Relaxed structures: Hf5Ga

Films of Hf5Ga with (010) faces were cut to different thicknesses. Each has the bulk's composition, and bare surfaces. The in-plane lattice was held at the bulk's, and all atoms relaxed.

Hf5Ga (Cmmm), relaxed in PBEsol:
{"group": "Cmmm", "cell": {"a": 4.304, "b": 13.1, "c": 4.279}, "sites": [["Ga", "2c", 0, 0.5, 0.5], ["Hf", "2a", 0, 0, 0], ["Hf", "4i", 0, 0.3369, 0], ["Hf", "4j", 0, 0.1635, 0.5]]}

The (010) surface of Hf5Ga (Cmmm), 6.5 Å film, relaxed in r2SCAN:
6
Lattice="4.3217 0 0 0 4.3482 0 0 0 17.2827" pbc="T T F"
Hf 0 0 6.57
Hf 2.161 2.174 6.568
Ga 2.161 0 8.641
Hf 0 2.174 8.641
Hf 0 0 10.713
Hf 2.161 2.174 10.715

The (010) surface of Hf5Ga (Cmmm), 6.5 Å film, relaxed in PBEsol:
6
Lattice="4.2792 0 0 0 4.3043 0 0 0 17.2827" pbc="T T F"
Hf 0 0 6.597
Hf 2.14 2.152 6.594
Ga 2.14 0 8.641
Hf 0 2.152 8.641
Hf 0 0 10.686
Hf 2.14 2.152 10.688

The (010) surface of Hf5Ga (Cmmm), 13.1 Å film, relaxed in r2SCAN:
12
Lattice="4.3217 0 0 0 4.3482 0 0 0 23.8326" pbc="T T F"
Hf 0 0 6.54
Hf 2.161 2.174 6.531
Ga 2.161 0 8.601
Hf 0 2.174 8.575
Hf 0 0 10.795
Hf 2.161 2.174 10.781
Hf 0 2.174 13.037
Hf 2.161 0 13.051
Ga 2.161 2.174 15.232
Hf 0 0 15.258
Hf 2.161 0 17.302
Hf 0 2.174 17.292

The (010) surface of Hf5Ga (Cmmm), 13.1 Å film, relaxed in PBEsol:
12
Lattice="4.2792 0 0 0 4.3043 0 0 0 23.8326" pbc="T T F"
Hf 0 0 6.598
Hf 2.14 2.152 6.591
Ga 2.14 0 8.642
Hf 0 2.152 8.615
Hf 0 0 10.797
Hf 2.14 2.152 10.782
Hf 0 2.152 13.036
Hf 2.14 0 13.051
Hf 0 0 15.218
Ga 2.14 2.152 15.19
Hf 2.14 0 17.241
Hf 0 2.152 17.235

The (010) surface of Hf5Ga (Cmmm), 19.6 Å film, relaxed in r2SCAN:
18
Lattice="4.3217 0 0 0 4.3482 0 0 0 30.3825" pbc="T T F"
Hf 0 0 6.509
Hf 2.161 2.174 6.497
Hf 0 2.174 8.545
Ga 2.161 0 8.565
Hf 0 0 10.756
Hf 2.161 2.174 10.757
Hf 2.161 0 13.037
Hf 0 2.174 13.02
Hf 0 0 15.191
Ga 2.161 2.174 15.191
Hf 2.161 0 17.346
Hf 0 2.174 17.362
Hf 0 0 19.627
Hf 2.161 2.174 19.625
Ga 2.161 0 21.818
Hf 0 2.174 21.837
Hf 0 0 23.874
Hf 2.161 2.174 23.885

The (010) surface of Hf5Ga (Cmmm), 19.6 Å film, relaxed in PBEsol:
18
Lattice="4.2792 0 0 0 4.3043 0 0 0 30.3825" pbc="T T F"
Hf 0 0 6.601
Hf 2.14 2.152 6.591
Ga 2.14 0 8.642
Hf 0 2.152 8.617
Hf 0 0 10.79
Hf 2.14 2.152 10.794
Hf 0 2.152 13.042
Hf 2.14 0 13.063
Hf 0 0 15.191
Ga 2.14 2.152 15.191
Hf 2.14 0 17.32
Hf 0 2.152 17.34
Hf 0 0 19.593
Hf 2.14 2.152 19.589
Ga 2.14 0 21.741
Hf 0 2.152 21.766
Hf 0 0 23.782
Hf 2.14 2.152 23.791
